Computed properties of Na3H2F (P-3m1)

Na3H2F was built from Cs3H2F (P-3m1) by replacing Cs by Na.

How was it computed?
The geometry is from r2SCAN (our DFT code, 500 eV cutoff) under symmetry constraints. Single-point runs followed with the hybrid HSE06 (our DFT code). Values from PBEsol (Quantum ESPRESSO) and r2SCAN+D3(BJ)+SOC (our DFT code) follow a separate relaxation.

Computing times, on virtual CPUs of a shared AMD EPYC server
Method | k-points | One run
r2SCAN (our DFT code) | 8×8×3 | 12 s on 1 CPU
PBEsol (Quantum ESPRESSO) | 8×8×3 | not given
TASK (VASP) | 8×8×3 | not given
r2SCAN+D3(BJ)+SOC (our DFT code) | 8×8×3 | 15 s on 1 CPU
HSE06 (our DFT code) | 5×5×2 | 14 s on 1 CPU
PBE0 (our DFT code) | 5×5×2 | 15 s on 1 CPU
RPA@r2SCAN (VASP) | n/a | not given
HSE06+BSE (VASP) | 12×12×5 | not given
One run is the wall time to compute the 6-atom cell from scratch, at fixed geometry with those k-points, plus any analysis of its bands, orbitals and charges, which differs between methods. The time of a method with +BSE in its name includes its semilocal bands and screening, but not the run whose gap it borrows. The RPA's time for a cell covers about twenty starts of its program, on the primitive cell and several k-meshes, which count as one run.

What does the calculation predict?
Band gap (eV): r2SCAN gives 4.20, HSE06 gives 4.80, PBEsol gives 3.40, r2SCAN+D3(BJ)+SOC gives 4.30
Formation energy (eV/atom): r2SCAN gives −1.169, PBEsol gives −1.043, r2SCAN+D3(BJ)+SOC gives −1.209
Volume per atom (Å³): r2SCAN gives 13.10, PBEsol gives 13.28, r2SCAN+D3(BJ)+SOC gives 12.72
Mean static permittivity: r2SCAN gives 6.9, PBEsol gives 7.8
Bulk modulus (GPa): PBEsol gives 31
Harmonic-mean electron mass (m_e): r2SCAN gives 0.526, PBEsol gives 0.513, r2SCAN+D3(BJ)+SOC gives 0.525

In r2SCAN the gap is indirect; the valence edge is mainly H s; the conduction edge is mainly Na s. TASK in the program VASP disagrees on the band gap, giving 6.81 eV. Excitons were added by the Bethe-Salpeter equation (HSE06+BSE, in VASP), on PBEsol bands moved rigidly to the gap of HSE06. In tests, such excitons' binding energies lay up to 35% above those of published calculations. The ions are held still. In a polar crystal their screening weakens the real binding, at times severalfold if it is well under 1 eV. The equation's k-mesh and limited bands can put its refractive index 5% off, or 10% near the absorption edge. HSE06's gap is often 1 to 3 eV too narrow in a wide-gap crystal, and about 1 eV in a thin film, which puts the excitons too low by as much, and an index up to 15% too high. In HSE06+BSE, the lowest direct exciton's binding energy is 1.32 eV, the lowest bright exciton's energy is 4.76 eV and the mean refractive index at 589 nm is 1.83. The binding energy counts from the smallest direct gap, and that exciton is dark or weak.

What is known of its stability?
At 0 K, r2SCAN finds no imaginary vibration at the zone centre. The RPA's numerical error is about 5 meV per atom in a crystal with a clear gap and 15 in one without, or at times three times that, so it doesn't resolve smaller differences. In RPA@r2SCAN (VASP), at the r2SCAN geometry, this crystal's formation energy from the elements is −1.200 eV/atom.

Where are the atoms?
The crystal is trigonal (P-3m1). Its primitive cell in extended XYZ format, in Å:
6
Lattice="3.3334 0 0 -1.6667 2.8868 0 0 0 8.1683" pbc="T T T"
H 0 1.925 6.78
H 1.667 0.962 1.389
F 0 0 4.084
Na 0 0 0
Na 0 1.925 2.772
Na 1.667 0.962 5.396